Relaxed structures: Mg2GeSiO6

One point defect at a time was put into Mg2GeSiO6: Mg vacancy (site 2 of 2); Ge vacancy. The perfect cell has 40 atoms. Its lattice was held, and the atoms relaxed.

A neutral Mg vacancy (site 2 of 2) in Mg2GeSiO6 (R3), 40-atom cell, spin-polarized, relaxed in PBEsol (VASP):
{"group": "R3", "cell": {"a": 9.72, "c": 13.637}, "sites": [["Ge", "3a", 0, 0, 0.1636], ["Ge", "9b", 0.1662, 0.8312, 0.4876], ["Mg", "3a", 0, 0, 0.6396], ["Mg", "9b", 0.1679, 0.8319, 0.691], ["Mg", "9b", 0.1739, 0.8257, 0.9741], ["O", "9b", 0.0005, 0.8144, 0.575], ["O", "9b", 0.0005, 0.3125, 0.5785], ["O", "9b", 0.023, 0.1816, 0.0917], ["O", "9b", 0.0234, 0.8509, 0.2389], ["O", "9b", 0.0246, 0.6803, 0.0901], ["O", "9b", 0.1492, 0.4676, 0.0922], ["O", "9b", 0.1506, 0.0078, 0.759], ["O", "9b", 0.1673, 0.149, 0.9101], ["Si", "3a", 0, 0, 0.8453], ["Si", "9b", 0.1661, 0.3348, 0.1764]]}

A neutral Ge vacancy in Mg2GeSiO6 (R3), 40-atom cell, spin-polarized, relaxed in PBEsol (VASP):
{"group": "R3", "cell": {"a": 9.72, "c": 13.637}, "sites": [["Ge", "9b", 0.1655, 0.334, 0.4884], ["Mg", "3a", 0, 0, 0.3343], ["Mg", "3a", 0, 0, 0.6414], ["Mg", "9b", 0.0015, 0.4993, 0.6352], ["Mg", "9b", 0.1653, 0.831, 0.6928], ["O", "9b", 0.0014, 0.3088, 0.5772], ["O", "9b", 0.0021, 0.8163, 0.5761], ["O", "9b", 0.0218, 0.6775, 0.093], ["O", "9b", 0.0267, 0.8451, 0.248], ["O", "9b", 0.0326, 0.2124, 0.0902], ["O", "9b", 0.1505, 0.0074, 0.76], ["O", "9b", 0.1614, 0.4806, 0.0904], ["O", "9b", 0.1672, 0.1435, 0.912], ["Si", "3a", 0, 0, 0.8454], ["Si", "9b", 0.0003, 0.5028, 0.8448]]}
